Relaxed structures: HfTa3V4C8

One point defect at a time was put into HfTa3V4C8: C vacancy (site 7 of 8); Hf-on-Ta antisite (site 1 of 3). The perfect cell has 32 atoms. Its lattice was held, and the atoms relaxed.

HfTa3V4C8 (Pm), relaxed in r2SCAN:
{"group": "Pm", "cell": {"a": 5.343, "b": 3.075, "c": 10.116, "beta": 99.79}, "sites": [["C", "1a", 0.1319, 0, 0.3708], ["C", "1a", 0.3835, 0, 0.136], ["C", "1a", 0.6233, 0, 0.8697], ["C", "1a", 0.8647, 0, 0.6224], ["C", "1b", 0.1243, 0.5, 0.8698], ["C", "1b", 0.3851, 0.5, 0.6173], ["C", "1b", 0.6173, 0.5, 0.3742], ["C", "1b", 0.8682, 0.5, 0.1397], ["Hf", "1a", 0, 0, 0.0069], ["Ta", "1a", 0.2511, 0, 0.7435], ["Ta", "1b", 0.501, 0.5, 0.0039], ["Ta", "1b", 0.993, 0.5, 0.4914], ["V", "1a", 0.5088, 0, 0.498], ["V", "1a", 0.7329, 0, 0.2527], ["V", "1b", 0.2668, 0.5, 0.2592], ["V", "1b", 0.7482, 0.5, 0.7443]]}

HfTa3V4C8 (Pm), relaxed in PBEsol:
{"group": "Pm", "cell": {"a": 5.304, "b": 3.058, "c": 10.055, "beta": 99.82}, "sites": [["C", "1a", 0.1314, 0, 0.3699], ["C", "1a", 0.3838, 0, 0.1367], ["C", "1a", 0.6245, 0, 0.8692], ["C", "1a", 0.8628, 0, 0.6227], ["C", "1b", 0.123, 0.5, 0.8696], ["C", "1b", 0.3863, 0.5, 0.6165], ["C", "1b", 0.6165, 0.5, 0.374], ["C", "1b", 0.8701, 0.5, 0.1413], ["Hf", "1a", 0.0003, 0, 0.0071], ["Ta", "1a", 0.251, 0, 0.7433], ["Ta", "1b", 0.5009, 0.5, 0.0038], ["Ta", "1b", 0.9934, 0.5, 0.4922], ["V", "1a", 0.5068, 0, 0.4964], ["V", "1a", 0.7347, 0, 0.2541], ["V", "1b", 0.2654, 0.5, 0.2581], ["V", "1b", 0.7491, 0.5, 0.7449]]}

A neutral C vacancy (site 7 of 8) in HfTa3V4C8 (Pm), 32-atom cell, relaxed in r2SCAN:
31
Lattice="0 -6.1499 0 5.3427 -3.075 0.0163 -1.7501 3.075 9.9635" pbc="T T T"
Ta 2.661 -1.537 0.008
C 4.443 -7.687 1.341
C 1.785 -6.136 1.313
C 4.447 -4.612 1.307
C 1.785 -3.088 1.313
V 0.816 -4.612 2.47
Ta 3.57 -6.163 2.561
Ta 3.57 -3.062 2.561
V 0.897 -1.537 2.584
C 0.098 -3.089 3.762
C 2.628 -1.537 3.83
C 0.098 0.014 3.762
Ta -0.826 -4.612 5.024
V 1.737 -2.964 5.089
Ta -0.823 -1.537 5.068
V 1.737 -0.111 5.089
C 0.97 -4.612 6.209
C 0.942 -1.537 6.213
C 3.54 -6.149 6.265
C 3.54 -3.076 6.265
V 2.623 -4.612 7.355
V 0.076 -3.092 7.441
V 2.684 -1.537 7.39
V 0.076 0.017 7.441
C 1.769 -3.078 8.615
C -0.801 -1.537 8.576
C 1.769 0.003 8.615
C -0.809 1.537 8.568
Hf 3.601 -6.149 9.918
Hf 3.601 -3.076 9.918
Ta 0.922 -1.537 9.941

A neutral C vacancy (site 7 of 8) in HfTa3V4C8 (Pm), 32-atom cell, relaxed in PBEsol:
31
Lattice="0 -6.1152 0 5.3035 -3.0576 0.0141 -1.7411 3.0576 9.9034" pbc="T T T"
C 4.414 -7.644 1.332
C 1.765 -6.102 1.31
C 4.421 -4.586 1.302
C 1.765 -3.071 1.31
Ta 3.545 -6.129 2.547
V 0.811 -4.586 2.457
Ta 3.545 -3.044 2.547
V 0.891 -1.529 2.556
C 0.103 -3.071 3.738
C 0.103 0.014 3.738
C 2.602 -1.529 3.811
Ta -0.829 -4.586 4.99
Ta -0.816 -1.529 5.029
V 1.729 -2.954 5.062
V 1.729 -0.104 5.062
C 3.513 -6.115 6.232
C 0.962 -4.586 6.174
C 3.513 -3.057 6.232
C 0.934 -1.529 6.183
V 2.614 -4.586 7.323
V 0.062 -3.075 7.383
V 2.661 -1.529 7.354
V 0.062 0.017 7.383
C -0.808 -1.529 8.511
C -0.814 1.529 8.507
C 1.753 -3.06 8.554
C 1.753 0.003 8.554
Hf 3.568 -6.114 9.857
Hf 3.568 -3.058 9.857
Ta 0.909 -1.529 9.883
Ta 0.9 1.529 9.905

A neutral Hf-on-Ta antisite (site 1 of 3) in HfTa3V4C8 (Pm), 32-atom cell, relaxed in r2SCAN:
32
Lattice="0 -6.1499 0 5.3427 -3.075 0.0163 -1.7501 3.075 9.9635" pbc="T T T"
C 4.452 -7.687 1.314
C 1.771 -6.177 1.332
C 4.476 -4.612 1.336
C 1.771 -3.048 1.332
Ta 3.556 -6.148 2.575
V 0.896 -4.612 2.566
Ta 3.556 -3.077 2.575
V 0.909 -1.537 2.567
C 2.62 -4.612 3.824
C 0.064 -3.078 3.768
C 2.615 -1.537 3.825
C 0.064 0.003 3.768
V 1.746 -3.109 5.016
V 1.746 0.034 5.016
Ta -0.837 -1.537 5.067
Ta -0.864 1.537 5.059
C 0.944 -4.612 6.238
C 0.954 -1.537 6.243
C 3.539 -6.151 6.277
C 3.539 -3.074 6.277
V 2.637 -4.612 7.379
V 0.11 -3.103 7.438
V 2.626 -1.537 7.378
V 0.11 0.028 7.438
C -0.838 -1.537 8.545
C 1.789 -3.1 8.595
C 1.789 0.025 8.595
C -0.803 1.537 8.573
Hf 3.602 -6.15 9.909
Ta 0.924 -4.612 9.936
Hf 3.602 -3.075 9.909
Hf 0.915 -1.537 9.936

A neutral Hf-on-Ta antisite (site 1 of 3) in HfTa3V4C8 (Pm), 32-atom cell, relaxed in PBEsol:
32
Lattice="0 -6.1152 0 5.3035 -3.0576 0.0141 -1.7411 3.0576 9.9034" pbc="T T T"
C 4.426 -7.644 1.306
C 1.751 -6.14 1.327
C 4.449 -4.586 1.329
C 1.751 -3.033 1.327
V 0.888 -4.586 2.543
V 0.896 -1.529 2.548
Ta 3.529 -6.116 2.56
Ta 3.529 -3.057 2.56
C 0.072 -3.06 3.743
C 0.072 0.002 3.743
C 2.59 -4.586 3.806
C 2.587 -1.529 3.809
V 1.74 -3.073 4.996
Ta -0.841 -1.529 5.027
V 1.74 0.016 4.996
Ta -0.855 1.529 5.023
C 3.51 -6.117 6.246
C 0.941 -4.586 6.202
C 3.51 -3.056 6.246
C 0.946 -1.529 6.206
V 2.617 -4.586 7.341
V 2.612 -1.529 7.347
V 0.099 -3.073 7.38
V 0.099 0.015 7.38
C 1.773 -3.08 8.535
C -0.838 -1.529 8.479
C 1.773 0.023 8.535
C -0.809 1.529 8.505
Hf 3.57 -6.115 9.846
Hf 3.57 -3.058 9.846
Ta 0.912 -4.586 9.873
Hf 0.905 -1.529 9.877
